Relaxed structures: HgMn3STe3

In HgMn3STe3, every Mn atom was replaced by Be, Mg or Cd. Each began in the structure of HgMn3STe3, and the atoms and the lattice relaxed within its symmetry.

HgMn3STe3 (C2), spin-polarized, relaxed in r2SCAN:
{"group": "C2", "cell": {"a": 8.791, "b": 12.327, "c": 4.384, "beta": 90.24}, "sites": [["Hg", "2b", 0, 0.7509, 0.5], ["Mn", "2b", 0, 0.2606, 0.5], ["Mn", "4c", 0.2223, 0.9899, 0.9989], ["S", "2a", 0, 0.8779, 0], ["Te", "2a", 0, 0.3876, 0], ["Te", "4c", 0.237, 0.1216, 0.4977]]}

HgBe3STe3 (Amm2), relaxed in PBEsol:
{"group": "Amm2", "cell": {"a": 4.002, "b": 7.976, "c": 11.377}, "sites": [["Be", "2b", 0.5, 0, 0.2511], ["Be", "4d", 0, 0.2279, 0.9924], ["Hg", "2b", 0.5, 0, 0.7602], ["S", "2a", 0, 0, 0.8999], ["Te", "2a", 0, 0, 0.3754], ["Te", "4e", 0.5, 0.229, 0.1143]]}

HgMg3STe3 (Amm2), relaxed in PBEsol:
{"group": "Amm2", "cell": {"a": 4.46, "b": 8.921, "c": 12.396}, "sites": [["Hg", "2b", 0.5, 0, 0.754], ["Mg", "2b", 0.5, 0, 0.2589], ["Mg", "4d", 0, 0.2241, 0.99], ["S", "2a", 0, 0, 0.8735], ["Te", "2a", 0, 0, 0.3863], ["Te", "4e", 0.5, 0.2428, 0.1237]]}

HgCd3STe3 (Amm2), relaxed in PBEsol:
{"group": "Amm2", "cell": {"a": 4.483, "b": 8.983, "c": 12.624}, "sites": [["Cd", "2b", 0.5, 0, 0.2531], ["Cd", "4d", 0, 0.2288, 0.9921], ["Hg", "2b", 0.5, 0, 0.7595], ["S", "2a", 0, 0, 0.8727], ["Te", "2a", 0, 0, 0.3812], ["Te", "4e", 0.5, 0.2491, 0.1246]]}

HgMg3STe3 (C2), held on the lattice of HgMn3STe3, relaxed in PBEsol:
{"group": "C2", "cell": {"a": 8.557, "b": 12.143, "c": 4.241, "beta": 90.71}, "sites": [["Hg", "2b", 0, 0.7404, 0.5], ["Mg", "2b", 0, 0.2716, 0.5], ["Mg", "4c", 0.2116, 0.9881, 0.9841], ["S", "2a", 0, 0.8613, 0], ["Te", "2a", 0, 0.4025, 0], ["Te", "4c", 0.2294, 0.124, 0.4846]]}
